Relaxed structures: PdCrO2

Biaxial strain was applied to PdCrO2 in the (010) plane. Positive strain is tensile. Indices refer to the conventional cell of the ordered crystal (C2/m). The atoms and the rest of the lattice relaxed, so that the only stress is the imposed one.

PdCrO2 (C2/m), -0.75% biaxial strain in the (010) plane, spin-polarized, relaxed in PBE (VASP):
{"group": "C2/m", "cell": {"a": 4.966, "b": 2.995, "c": 6.273, "beta": 104.75}, "sites": [["Cr", "2d", 0, 0.5, 0.5], ["O", "4i", 0.1061, 0, 0.3319], ["Pd", "2a", 0, 0, 0]]}

PdCrO2 (C2/m), -1.5% biaxial strain in the (010) plane, spin-polarized, relaxed in PBE (VASP):
{"group": "C2/m", "cell": {"a": 4.928, "b": 3.015, "c": 6.225, "beta": 104.75}, "sites": [["Cr", "2d", 0, 0.5, 0.5], ["O", "4i", 0.1046, 0, 0.3322], ["Pd", "2a", 0, 0, 0]]}

PdCrO2 (C2/m), -2.25% biaxial strain in the (010) plane, spin-polarized, relaxed in PBE (VASP):
{"group": "C2/m", "cell": {"a": 4.891, "b": 3.037, "c": 6.178, "beta": 104.75}, "sites": [["Cr", "2d", 0, 0.5, 0.5], ["O", "4i", 0.1031, 0, 0.3326], ["Pd", "2a", 0, 0, 0]]}

PdCrO2 (C2/m), -2.25% biaxial strain in the (010) plane, other dimensions held, spin-polarized, relaxed in PBE (VASP):
{"group": "C2/m", "cell": {"a": 4.891, "b": 2.976, "c": 6.178, "beta": 104.75}, "sites": [["Cr", "2d", 0, 0.5, 0.5], ["O", "4i", 0.1045, 0, 0.3313], ["Pd", "2a", 0, 0, 0]]}
